Monoclinic Ba2N2C2S2ICl from first principles

Ba2N2C2S2ICl was built from BaNCSCl (P21/m) by replacing 50% of the Cl by I in an ordered pattern.

PBEsol: plane-wave DFT (Quantum ESPRESSO), gave the structure
HSE06@PBE: hybrid DFT (GPAW), at the PBEsol geometry
MACE-MPA-0+D3(BJ): machine-learned potential, relaxed for itself

Computing times, on virtual CPUs of a shared server
Method | k-points | One run
PBEsol (Quantum ESPRESSO) | 4×5×3 | not given
GLLB-SC (GPAW) | 4×5×3 | 7.9 min on 2 CPUs
HSE06@PBE (GPAW) | 2×3×2 | 1.7 min on 4 CPUs
MACE-MPA-0+D3(BJ) | n/a | under 1 s on 1 CPU
One run is the wall time to compute the 10-atom cell from scratch, at fixed geometry with those k-points, plus any analysis of its bands, orbitals and charges, which differs between methods.

Spin-orbit coupling is left out of the properties listed below, though the crystal holds I. The formation energy's elemental references include diamond-cubic C, the I2 molecule and the S8 molecule.

The crystal is monoclinic (Pm). Its primitive cell in fractional coordinates:
a, b, c = 6.099, 4.608, 8.952 Å; α, β, γ = 90°, 100.33°, 90°
C 0.3664 0.25 0.8522
C 0.6142 0.75 0.1447
N 0.5475 0.25 0.8206
N 0.4306 0.75 0.172
S 0.8652 0.75 0.1047
S 0.1215 0.25 0.9012
I 0.7778 0.25 0.4536
Cl 0.2849 0.75 0.5332
Ba 0.7583 0.75 0.7293
Ba 0.2334 0.25 0.2886

At 0 K, MACE-MPA-0+D3(BJ) finds no imaginary vibration in a supercell of 40 atoms. Its PBEsol energy of mixing from BaNCSCl and BaNCSI in the P21/m structure is +20 meV/atom.

Method | Band gap (eV) | Formation energy (eV/atom) | Volume per atom (Å³) | Bulk modulus (GPa)
PBEsol | 3.94 | −1.024 | 24.75 | n/a
HSE06@PBE | 5.20 | n/a | n/a | n/a
MACE-MPA-0+D3(BJ) | n/a | −1.170 | 25.96 | 30

In PBEsol the gap is indirect; the valence edge is mainly I p and Cl p; the conduction edge is mainly C p, Ba d and N p.